Relaxed structures: ScPb2TaO6

The crystal structure of ScPb2TaO6 at 6 GPa was changed from Fm-3m to I4/m or P21/c. The composition was held, and the atoms and the lattice relaxed at 6 GPa within each structure's symmetry.

ScPb2TaO6 (I4/m), at 6 GPa, relaxed in HSE06 (VASP):
{"group": "I4/m", "cell": {"a": 5.638, "c": 8.12}, "sites": [["O", "4e", 0, 0, 0.2565], ["O", "8h", 0.1978, 0.7112, 0.5], ["Pb", "4d", 0, 0.5, 0.25], ["Sc", "2a", 0, 0, 0], ["Ta", "2b", 0, 0, 0.5]]}

ScPb2TaO6 (I4/m), at 6 GPa, relaxed in PBEsol (Quantum ESPRESSO):
{"group": "I4/m", "cell": {"a": 5.606, "c": 8.107}, "sites": [["O", "4e", 0, 0, 0.2556], ["O", "8h", 0.1956, 0.707, 0.5], ["Pb", "4d", 0, 0.5, 0.25], ["Sc", "2a", 0, 0, 0], ["Ta", "2b", 0, 0, 0.5]]}

ScPb2TaO6 (I4/m), at 6 GPa, relaxed in r2SCAN (VASP):
{"group": "I4/m", "cell": {"a": 5.645, "c": 8.143}, "sites": [["O", "4e", 0, 0, 0.2563], ["O", "8h", 0.197, 0.7099, 0.5], ["Pb", "4d", 0, 0.5, 0.25], ["Sc", "2a", 0, 0, 0], ["Ta", "2b", 0, 0, 0.5]]}

ScPb2TaO6 (P21/c), at 6 GPa, relaxed in HSE06 (VASP):
{"group": "P2_1/c", "cell": {"a": 5.695, "b": 5.664, "c": 9.817, "beta": 125.38}, "sites": [["O", "4e", 0.198, 0.5041, 0.757], ["O", "4e", 0.2667, 0.2211, 0.5319], ["O", "4e", 0.3124, 0.7322, 0.5312], ["Pb", "4e", 0.2562, 0.51, 0.2508], ["Sc", "2a", 0, 0, 0], ["Ta", "2d", 0.5, 0, 0.5]]}

ScPb2TaO6 (P21/c), at 6 GPa, relaxed in PBEsol (Quantum ESPRESSO):
{"group": "P2_1/c", "cell": {"a": 5.671, "b": 5.638, "c": 9.78, "beta": 125.38}, "sites": [["O", "4e", 0.194, 0.5055, 0.7559], ["O", "4e", 0.2635, 0.2188, 0.5329], ["O", "4e", 0.3158, 0.7281, 0.5324], ["Pb", "4e", 0.2552, 0.5143, 0.2504], ["Sc", "2a", 0, 0, 0], ["Ta", "2d", 0.5, 0, 0.5]]}

ScPb2TaO6 (P21/c), at 6 GPa, relaxed in r2SCAN (VASP):
{"group": "P2_1/c", "cell": {"a": 5.706, "b": 5.674, "c": 9.836, "beta": 125.39}, "sites": [["O", "4e", 0.1966, 0.5045, 0.7567], ["O", "4e", 0.2664, 0.2207, 0.5324], ["O", "4e", 0.3133, 0.7313, 0.5317], ["Pb", "4e", 0.2558, 0.5112, 0.2507], ["Sc", "2a", 0, 0, 0], ["Ta", "2d", 0.5, 0, 0.5]]}
